Computed properties of Sr4Ni2Pt6Si3Ge5 (Fmm2)

This crystal was built from Sr2RhPt3Si4 (P-4m2) by replacing Rh by Ni, then replacing 62.5% of the Si by Ge in an ordered pattern.

How was it computed?
The geometry is from r2SCAN (our DFT code, 500 eV cutoff) under symmetry constraints. Single-point runs followed with vdW-DF3-opt2 (Quantum ESPRESSO). Values from the hybrid HSE06 (our DFT code) and the machine-learned potential MACE-MPA-0 follow a separate relaxation.

Computing times, on virtual CPUs of a shared AMD EPYC server
Method | k-points | One run
r2SCAN (our DFT code) | 5×5×5 | 2.9 min on 2 CPUs
r2SCAN (VASP) | 5×5×5 | not given
vdW-DF3-opt2 (Quantum ESPRESSO) | 5×5×5 | not given
r2SCAN (our DFT code, second run) | 5×5×5 | 93 s on 2 CPUs
HSE06 (our DFT code) | 5×5×5 | 3 min on 16 CPUs
MACE-MPA-0 | n/a | under 1 s on 1 CPU
One run is the wall time to compute the 20-atom cell from scratch, at fixed geometry with those k-points, plus any analysis of its bands, orbitals and charges, which differs between methods.

The properties listed below are for a state with no moment on Ni. HSE06 tends to make a metal's bands too wide and its moments too large, so a GGA is often nearer to measurement. vdW-DF3-opt2 is a nonlocal van der Waals functional of the third generation, whose exchange and kernel were fitted together to molecular dimers. The density of states is a broadened average over interpolated bands, and can be 20% or more from the value at the Fermi level itself.

Where are the atoms?
Orthorhombic, Fmm2 (No. 42), with a = 8.609 Å, b = 8.649 Å, c = 20.101 Å
Ge 8d (0.254, 0, 0.4997), 8b (1/4, 1/4, 0.1892), 4a (0, 0, 0.3102)
Si 8c (0, 0.253, 0.4993), 4a (0, 0, 0.8117)
Sr 8b (1/4, 1/4, 0.3753), 4a (0, 0, 0.6236), 4a (0, 0, 0.1261)
Ni 8c (0, 0.258, 0.2511)
Pt 8d (0.260, 0, 0.2519), 8b (1/4, 1/4, 0.0605), 4a (0, 0, 0.4403), 4a (0, 0, 0.9343)

What does the calculation predict?
Property | r2SCAN | HSE06 | MACE-MPA-0 | vdW-DF3-opt2
Formation energy (eV/atom) | −0.803 | −0.811 | −0.767 | n/a
Volume per atom (Å³) | 18.71 | 18.71 | 19.13 | n/a
Bulk modulus (GPa) | n/a | n/a | 93 | n/a
Density of states within 0.4 eV of E_F (states/eV per atom) | 0.49 | 0.38 | n/a | 0.53

It has no band gap in r2SCAN. It has none in HSE06 either.

What is known of its stability?
At 0 K, MACE-MPA-0 finds no imaginary vibration in a supercell of 80 atoms.